Relaxed structures: CuGaSTe

In CuGaSTe, one S atom in 8 was replaced by Cl or As. All runs used one cell of 32 atoms, in which the atoms and the lattice relaxed.

CuGaSTe (I212121), relaxed in PBE (GPAW):
{"group": "I2_12_12_1", "cell": {"a": 5.725, "b": 5.778, "c": 11.417}, "sites": [["Cu", "4c", 0, 0.25, 0.6], ["Ga", "4c", 0, 0.25, 0.1153], ["S", "4b", 0.25, 0.4951, 0], ["Te", "4a", 0.228, 0, 0.75]]}

Cl substituting for S in CuGaSTe (I212121), 1 in 8, relaxed in PBE (GPAW):
32
Lattice="-5.8131 -5.8669 -0.0023 -5.8131 5.8669 -0.0023 5.8086 0 -11.4604" pbc="T T T"
S -1.539 0.028 -11.394
Cu -2.948 -1.508 -10.278
Ga -0.01 1.512 -10.166
Ga -0.097 -4.556 -10.007
Cu 3.327 -1.036 -9.919
Te -1.591 -2.928 -8.577
Te 1.51 0.052 -8.558
Te -4.23 -0.062 -8.537
Te -1.577 2.917 -8.55
Ga -5.821 -1.493 -6.987
Ga -0.001 -1.492 -7.02
Cu -2.906 -4.399 -6.873
Cu -2.924 1.437 -6.864
S -4.359 -2.943 -5.718
S -7.269 -0.008 -5.734
S -1.456 -0.034 -5.732
S -4.365 2.924 -5.748
Cu 0.013 1.437 -4.599
Cu -5.818 1.468 -4.593
Ga -2.903 4.374 -4.479
Ga -2.911 -1.492 -4.444
Te -7.147 -2.95 -2.916
Te 1.319 -0.062 -2.927
Te -4.421 0.052 -2.906
Te -7.133 2.939 -2.889
Cu -6.238 -1.036 -1.545
Ga -8.627 1.311 -1.459
Ga -2.901 1.512 -1.298
Cu -5.776 4.359 -1.188
S -1.372 0.028 -0.07
Cl -4.36 -3.286 -0.002
S -4.36 2.937 -0.002

As substituting for S in CuGaSTe (I212121), 1 in 8, relaxed in PBE (GPAW):
32
Lattice="-5.7183 -5.7626 0.0138 -5.7183 5.7626 0.0138 5.7459 0 -11.5595" pbc="T T T"
S 4.338 0.012 -11.546
Cu -2.834 -1.443 -10.356
Cu 2.954 -1.349 -10.292
Ga 0.065 -4.27 -10.243
Ga 0.009 1.426 -10.245
Te -1.534 2.858 -8.651
Te -1.564 -2.919 -8.633
Te -4.182 -0.035 -8.641
Te 1.557 0.032 -8.622
Ga -5.692 -1.477 -7.065
Ga -0.008 -1.458 -7.113
Cu -2.847 1.395 -6.959
Cu -2.849 -4.316 -6.877
S -7.134 -0.052 -5.756
S -1.416 -0.033 -5.769
S -4.266 2.885 -5.816
S -4.283 -2.878 -5.708
Cu -5.701 1.446 -4.648
Cu 0.015 1.395 -4.579
Ga -2.858 4.286 -4.46
Ga -2.824 -1.458 -4.426
Te -7.016 -2.905 -2.874
Te -4.388 0.032 -2.916
Te 1.351 -0.035 -2.898
Te -6.986 2.844 -2.892
Ga -2.84 1.426 -1.293
Ga -8.615 1.493 -1.282
Cu -5.786 -1.349 -1.247
Cu -5.716 4.32 -1.169
As -4.289 -2.73 0.01
S -7.169 0.012 0.007
S -4.289 2.845 0.01
